Relaxed structures: GaSe

One point defect at a time was put into a sheet of GaSe: Se-on-Ga antisite; Se vacancy; Ga-on-Se antisite. The perfect cell has 36 atoms. Its lattice was held, and the atoms relaxed.

A neutral Se-on-Ga antisite in a sheet of GaSe, 36-atom cell, spin-polarized, relaxed in PBEsol (GPAW):
36
Lattice="11.2575 0 0 -5.6287 9.7492 0 0 0 17.8039" pbc="T T F"
Se 2.073 0.97 6.407
Se 9.185 0.97 6.407
Se 0 4.56 6.407
Se 5.629 1.087 6.493
Se 3.747 4.33 6.508
Se 7.511 4.33 6.508
Se -1.88 7.581 6.493
Se 1.88 7.581 6.493
Se 5.629 7.589 6.508
Se 0 2.166 7.748
Ga 3.764 2.16 7.685
Ga 7.493 2.16 7.685
Ga -1.876 5.43 7.685
Ga 1.876 5.43 7.685
Ga 5.629 5.416 7.675
Ga -3.741 8.66 7.685
Ga 0 8.666 7.666
Ga 3.741 8.66 7.685
Ga 3.759 2.17 10.124
Ga 7.498 2.17 10.124
Ga -1.882 5.42 10.124
Ga 1.882 5.42 10.124
Ga 5.629 5.416 10.117
Ga -3.752 8.659 10.124
Ga 0 8.666 10.111
Ga 3.752 8.659 10.124
Ga 0 2.166 10.23
Se 1.899 1.07 11.329
Se 5.629 1.078 11.311
Se 9.358 1.07 11.329
Se 3.755 4.334 11.31
Se 7.503 4.334 11.31
Se 0 4.359 11.329
Se -1.872 7.585 11.311
Se 1.872 7.585 11.311
Se 5.629 7.58 11.31

A neutral Se vacancy in a sheet of GaSe, 36-atom cell, relaxed in PBEsol (GPAW):
35
Lattice="11.2575 0 0 -5.6287 9.7492 0 0 0 17.8039" pbc="T T F"
Se 1.876 7.583 6.435
Se 5.517 1.101 6.548
Se 9.493 1.101 6.548
Se 0.04 4.227 6.548
Se 3.712 4.227 6.548
Se 7.505 4.333 6.462
Se -1.948 7.671 6.548
Se 5.7 7.671 6.548
Ga 7.505 2.17 7.649
Ga -1.88 5.414 7.649
Ga 5.632 5.414 7.649
Ga 0.301 1.993 7.71
Ga 3.451 1.993 7.71
Ga 1.876 5.432 7.652
Ga 0.013 8.658 7.652
Ga 3.739 8.658 7.652
Ga -3.752 9.014 7.71
Ga 7.505 2.168 10.089
Ga -1.877 5.416 10.089
Ga 1.876 5.448 10.092
Ga 5.63 5.416 10.089
Ga 0.028 8.65 10.092
Ga 3.725 8.65 10.092
Ga 0.084 2.118 10.175
Ga 3.669 2.118 10.175
Ga -3.752 8.763 10.175
Se 5.627 1.078 11.263
Se 9.383 1.078 11.263
Se 0.006 4.334 11.263
Se 3.747 4.334 11.263
Se 7.505 4.333 11.272
Se -1.872 7.587 11.263
Se 1.876 7.583 11.33
Se 5.625 7.587 11.263
Se 1.876 1.083 11.522

A neutral Ga-on-Se antisite in a sheet of GaSe, 36-atom cell, spin-polarized, relaxed in PBEsol (GPAW):
36
Lattice="11.2575 0 0 -5.6287 9.7492 0 0 0 17.8039" pbc="T T F"
Se 5.676 1.076 6.426
Se 9.334 1.076 6.426
Se -0.017 4.377 6.426
Se 3.77 4.377 6.426
Se -1.846 7.546 6.426
Se 5.599 7.546 6.426
Se 7.505 4.333 6.517
Se 1.876 7.583 6.531
Ga 1.876 1.083 7.236
Ga 7.505 2.149 7.675
Ga -0.187 2.274 7.655
Ga 3.939 2.274 7.655
Ga -1.861 5.425 7.675
Ga 1.876 5.382 7.661
Ga 5.614 5.425 7.675
Ga -3.752 8.45 7.655
Ga -0.03 8.683 7.661
Ga 3.782 8.683 7.661
Ga 7.505 2.144 10.123
Ga -0.099 2.223 10.104
Ga 3.851 2.223 10.104
Ga -1.857 5.428 10.123
Ga 1.876 5.388 10.107
Ga 5.609 5.428 10.123
Ga -3.752 8.552 10.104
Ga -0.025 8.68 10.107
Ga 3.777 8.68 10.107
Se 1.876 1.083 11.107
Se 1.876 7.583 11.237
Se 5.647 1.068 11.34
Se 9.363 1.068 11.34
Se 7.505 4.333 11.27
Se 0.004 4.357 11.34
Se 3.749 4.357 11.34
Se -1.854 7.574 11.34
Se 5.606 7.574 11.34
